Relaxed structures: Al2PSb

Biaxial strain was applied to Al2PSb in the (11-20) plane. Positive strain is tensile. Indices refer to the conventional cell of the ordered crystal (R3m). On the cubic axes of the simpler crystal in which P and Sb aren't told apart, (11-20) is of the type {110}. The atoms and the rest of the lattice relaxed, so that the only stress is the imposed one.

Al2PSb (R3m), -0.8% biaxial strain in the (11-20) plane, relaxed in PBEsol (VASP):
{"group": "Cm", "cell": {"a": 7.054, "b": 4.128, "c": 7.095, "beta": 109.35}, "sites": [["Al", "2a", 0.0093, 0.5, 0.5253], ["Al", "2a", 0.4925, 0.5, 0.976], ["P", "2a", 0.1254, 0.5, 0.8779], ["Sb", "2a", 0.1228, 0, 0.3708]]}

Al2PSb (R3m), -1.6% biaxial strain in the (11-20) plane, relaxed in PBEsol (VASP):
{"group": "Cm", "cell": {"a": 6.997, "b": 4.151, "c": 7.038, "beta": 109.35}, "sites": [["Al", "2a", 0.0103, 0.5, 0.5249], ["Al", "2a", 0.4926, 0.5, 0.9752], ["P", "2a", 0.125, 0.5, 0.8789], ["Sb", "2a", 0.1221, 0, 0.371]]}

Al2PSb (R3m), -2.4% biaxial strain in the (11-20) plane, relaxed in PBEsol (VASP):
{"group": "Cm", "cell": {"a": 6.94, "b": 4.177, "c": 6.981, "beta": 109.35}, "sites": [["Al", "2a", 0.0113, 0.5, 0.5246], ["Al", "2a", 0.4928, 0.5, 0.9742], ["P", "2a", 0.1246, 0.5, 0.8799], ["Sb", "2a", 0.1213, 0, 0.3713]]}

Al2PSb (R3m), -2.4% biaxial strain in the (11-20) plane, other dimensions held, relaxed in PBEsol (VASP):
{"group": "Cm", "cell": {"a": 6.94, "b": 4.105, "c": 6.981, "beta": 109.35}, "sites": [["Al", "2a", 0.0103, 0.5, 0.5256], ["Al", "2a", 0.4924, 0.5, 0.9745], ["P", "2a", 0.1254, 0.5, 0.8798], ["Sb", "2a", 0.1218, 0, 0.3701]]}
